Computed properties of ZrSi4C5 (R3m)

This crystal was modelled from SnSi4C5 (R3m; itself made from SiC by substitution) by replacing Sn by Zr.

How was it computed?
PBE: plane-wave DFT (VASP), gave the structure
mBJ: DFT with a model potential (VASP), at the PBE geometry

Computing times, on virtual CPUs of a shared server
Method | k-points | One run
PBE (VASP) | 9×9×9 | 3.1 min on 1 CPU
mBJ (VASP) | 9×9×9 | 43 min on 1 CPU
One run is the wall time to compute the 10-atom cell from scratch, at fixed geometry with those k-points, plus any analysis of its bands, orbitals and charges, which differs between methods.

A machine-learned potential finds that this structure, once disturbed, distorts and gains at least 63 meV per atom. The formation energy's elemental references include diamond-cubic C. In PBE, the conduction edge lies off the points of symmetry and was only roughly located, which at times puts the electron mass 10% or more off.

Where are the atoms?
The crystal is trigonal (R3m). Its primitive cell in JSON:
{"lattice_angstrom": [[-3.1842, 0.0, 0.0], [1.5921, -2.7576, 0.0], [1.5921, 0.9192, 13.2562]], "species": ["C", "C", "C", "C", "C", "Si", "Si", "Si", "Si", "Zr"], "fractional": [[0.2666, 0.1333, 0.3999], [0.8073, 0.4036, 0.2109], [0.184, 0.592, 0.7761], [0.7265, 0.8633, 0.5898], [0.0141, 0.007, 0.0211], [0.1703, 0.0852, 0.2555], [0.7103, 0.3552, 0.0654], [0.0904, 0.5452, 0.6356], [0.6302, 0.8151, 0.4453], [0.9002, 0.9501, 0.8503]]}

What does the calculation predict?
Band gap (eV): PBE gives 0.76, mBJ gives 1.17
Formation energy (eV/atom): PBE gives −0.120
Volume per atom (Å³): PBE gives 11.64
Harmonic-mean electron mass (m_e): PBE gives 0.333

In PBE the gap is direct; the valence edge is mainly C p; the conduction edge is mainly Zr d. The tight-binding model GFN1-xTB disagrees on the harmonic-mean electron mass, giving 2.190 m_e.

What is known of its stability?
At 0 K, the machine-learned potential PET-OMat-S finds it unstable against strain.